Relaxed structures: BaCuN

One point defect at a time was put into BaCuN: N vacancy; Cu vacancy; Ba vacancy. The perfect cell has 24 atoms. Its lattice was held, and the atoms relaxed.

BaCuN (P42/mmc), relaxed in r2SCAN (our DFT code):
{"group": "P4_2/mmc", "cell": {"a": 3.775, "c": 8.205}, "sites": [["Ba", "2e", 0, 0, 0.25], ["Cu", "2b", 0.5, 0.5, 0], ["N", "2c", 0, 0.5, 0]]}

BaCuN (P42/mmc), relaxed in PBEsol (our DFT code):
{"group": "P4_2/mmc", "cell": {"a": 3.732, "c": 8.118}, "sites": [["Ba", "2e", 0, 0, 0.25], ["Cu", "2b", 0.5, 0.5, 0], ["N", "2c", 0, 0.5, 0]]}

BaCuN (P42/mmc), relaxed in N12 (VASP):
{"group": "P4_2/mmc", "cell": {"a": 3.78, "c": 8.069}, "sites": [["Ba", "2e", 0, 0, 0.25], ["Cu", "2b", 0.5, 0.5, 0], ["N", "2c", 0, 0.5, 0]]}

BaCuN (P42/mmc), relaxed in r2SCAN+D3(BJ)-ATM+SOC (our DFT code):
{"group": "P4_2/mmc", "cell": {"a": 3.763, "c": 8.164}, "sites": [["Ba", "2e", 0, 0, 0.25], ["Cu", "2b", 0.5, 0.5, 0], ["N", "2c", 0, 0.5, 0]]}

A neutral N vacancy in BaCuN (P42/mmc), 24-atom cell, relaxed in r2SCAN (our DFT code):
{"group": "Immm", "cell": {"a": 7.549, "b": 7.549, "c": 16.409}, "sites": [["Ba", "8m", 0.2487, 0, 0.3751], ["Ba", "8m", 0.249, 0, 0.1261], ["Cu", "4g", 0, 0.2561, 0], ["Cu", "4h", 0, 0.2503, 0.5], ["Cu", "8l", 0, 0.2511, 0.2501], ["N", "2b", 0, 0.5, 0.5], ["N", "2c", 0, 0, 0.5], ["N", "2d", 0, 0.5, 0], ["N", "8k", 0.25, 0.25, 0.25]]}

A neutral N vacancy in BaCuN (P42/mmc), 24-atom cell, relaxed in PBEsol (our DFT code):
{"group": "Immm", "cell": {"a": 7.464, "b": 7.464, "c": 16.236}, "sites": [["Ba", "8m", 0.2489, 0, 0.1259], ["Ba", "8m", 0.2491, 0, 0.3753], ["Cu", "4g", 0, 0.2532, 0], ["Cu", "4h", 0, 0.2503, 0.5], ["Cu", "8l", 0, 0.2514, 0.2502], ["N", "2b", 0, 0.5, 0.5], ["N", "2c", 0, 0, 0.5], ["N", "2d", 0, 0.5, 0], ["N", "8k", 0.25, 0.25, 0.25]]}

A neutral N vacancy in BaCuN (P42/mmc), 24-atom cell, relaxed in N12 (VASP):
{"group": "Immm", "cell": {"a": 7.56, "b": 7.56, "c": 16.138}, "sites": [["Ba", "8m", 0.2492, 0, 0.3755], ["Ba", "8m", 0.2497, 0.5, 0.3735], ["Cu", "4g", 0, 0.2541, 0], ["Cu", "4h", 0, 0.2503, 0.5], ["Cu", "8l", 0, 0.251, 0.2499], ["N", "2b", 0, 0.5, 0.5], ["N", "2c", 0, 0, 0.5], ["N", "2d", 0, 0.5, 0], ["N", "8k", 0.25, 0.25, 0.25]]}

A neutral N vacancy in BaCuN (P42/mmc), 24-atom cell, relaxed in r2SCAN+D3(BJ)-ATM+SOC (our DFT code):
{"group": "Immm", "cell": {"a": 7.526, "b": 7.526, "c": 16.328}, "sites": [["Ba", "8m", 0.2485, 0, 0.1258], ["Ba", "8m", 0.2488, 0, 0.3751], ["Cu", "4g", 0, 0.255, 0], ["Cu", "4h", 0, 0.2503, 0.5], ["Cu", "8l", 0, 0.2513, 0.2502], ["N", "2b", 0, 0.5, 0.5], ["N", "2c", 0, 0, 0.5], ["N", "2d", 0, 0.5, 0], ["N", "8k", 0.25, 0.25, 0.25]]}

A neutral Cu vacancy in BaCuN (P42/mmc), 24-atom cell, relaxed in r2SCAN (our DFT code):
{"group": "Immm", "cell": {"a": 7.549, "b": 7.549, "c": 16.409}, "sites": [["Ba", "16o", 0.243, 0.2536, 0.1222], ["Cu", "2a", 0, 0, 0], ["Cu", "2b", 0, 0.5, 0.5], ["Cu", "2c", 0, 0, 0.5], ["Cu", "4i", 0, 0, 0.2487], ["Cu", "4j", 0, 0.5, 0.2542], ["N", "4g", 0, 0.2368, 0], ["N", "4h", 0, 0.2492, 0.5], ["N", "8m", 0.2497, 0.5, 0.2538]]}

A neutral Cu vacancy in BaCuN (P42/mmc), 24-atom cell, relaxed in PBEsol (our DFT code):
{"group": "Immm", "cell": {"a": 7.464, "b": 7.464, "c": 16.236}, "sites": [["Ba", "16o", 0.2428, 0.2538, 0.1221], ["Cu", "2a", 0, 0, 0], ["Cu", "2b", 0, 0.5, 0.5], ["Cu", "2c", 0, 0, 0.5], ["Cu", "4i", 0, 0, 0.2485], ["Cu", "4j", 0, 0.5, 0.2548], ["N", "4g", 0, 0.2395, 0], ["N", "4h", 0, 0.2494, 0.5], ["N", "8m", 0.2497, 0.5, 0.2537]]}

A neutral Cu vacancy in BaCuN (P42/mmc), 24-atom cell, relaxed in N12 (VASP):
{"group": "Immm", "cell": {"a": 7.56, "b": 7.56, "c": 16.138}, "sites": [["Ba", "16o", 0.2429, 0.253, 0.1223], ["Cu", "2a", 0, 0, 0], ["Cu", "2b", 0, 0.5, 0.5], ["Cu", "2c", 0, 0, 0.5], ["Cu", "4i", 0, 0, 0.2485], ["Cu", "4j", 0, 0.5, 0.2551], ["N", "4g", 0, 0.2384, 0], ["N", "4h", 0, 0.2493, 0.5], ["N", "8m", 0.2496, 0.5, 0.2534]]}

A neutral Cu vacancy in BaCuN (P42/mmc), 24-atom cell, relaxed in r2SCAN+D3(BJ)-ATM+SOC (our DFT code):
{"group": "Immm", "cell": {"a": 7.526, "b": 7.526, "c": 16.328}, "sites": [["Ba", "16o", 0.2428, 0.2541, 0.1222], ["Cu", "2a", 0, 0, 0], ["Cu", "2b", 0, 0.5, 0.5], ["Cu", "2c", 0, 0, 0.5], ["Cu", "4i", 0, 0, 0.2485], ["Cu", "4j", 0, 0.5, 0.2545], ["N", "4g", 0, 0.2376, 0], ["N", "4h", 0, 0.2493, 0.5], ["N", "8m", 0.2497, 0.5, 0.2541]]}

A neutral Ba vacancy in BaCuN (P42/mmc), 24-atom cell, relaxed in r2SCAN (our DFT code):
{"group": "I-4m2", "cell": {"a": 7.549, "c": 16.409}, "sites": [["Ba", "2b", 0, 0, 0.5], ["Ba", "2c", 0, 0.5, 0.25], ["Ba", "2d", 0, 0.5, 0.75], ["Ba", "4e", 0, 0, 0.2497], ["Ba", "4f", 0, 0.5, 0.5013], ["Cu", "16j", 0.2459, 0.2468, 0.1248], ["N", "8i", 0, 0.2524, 0.3763], ["N", "8i", 0, 0.2547, 0.8674]]}

A neutral Ba vacancy in BaCuN (P42/mmc), 24-atom cell, relaxed in PBEsol (our DFT code):
{"group": "I-4m2", "cell": {"a": 7.464, "c": 16.236}, "sites": [["Ba", "2b", 0, 0, 0.5], ["Ba", "2c", 0, 0.5, 0.25], ["Ba", "2d", 0, 0.5, 0.75], ["Ba", "4e", 0, 0, 0.2502], ["Ba", "4f", 0, 0.5, 0.5016], ["Cu", "16j", 0.2455, 0.2471, 0.125], ["N", "8i", 0, 0.2524, 0.3765], ["N", "8i", 0, 0.2544, 0.8676]]}

A neutral Ba vacancy in BaCuN (P42/mmc), 24-atom cell, relaxed in N12 (VASP):
{"group": "I-4m2", "cell": {"a": 7.56, "c": 16.138}, "sites": [["Ba", "2b", 0, 0, 0.5], ["Ba", "2c", 0, 0.5, 0.25], ["Ba", "2d", 0, 0.5, 0.75], ["Ba", "4e", 0, 0, 0.2491], ["Ba", "4f", 0, 0.5, 0.5015], ["Cu", "16j", 0.247, 0.2471, 0.1252], ["N", "8i", 0, 0.2525, 0.3767], ["N", "8i", 0, 0.256, 0.8666]]}

A neutral Ba vacancy in BaCuN (P42/mmc), 24-atom cell, relaxed in r2SCAN+D3(BJ)-ATM+SOC (our DFT code):
{"group": "I-4m2", "cell": {"a": 7.526, "c": 16.328}, "sites": [["Ba", "2b", 0, 0, 0.5], ["Ba", "2c", 0, 0.5, 0.25], ["Ba", "2d", 0, 0.5, 0.75], ["Ba", "4e", 0, 0, 0.25], ["Ba", "4f", 0, 0.5, 0.5016], ["Cu", "16j", 0.2452, 0.2468, 0.1245], ["N", "8i", 0, 0.2525, 0.3764], ["N", "8i", 0, 0.2541, 0.8676]]}
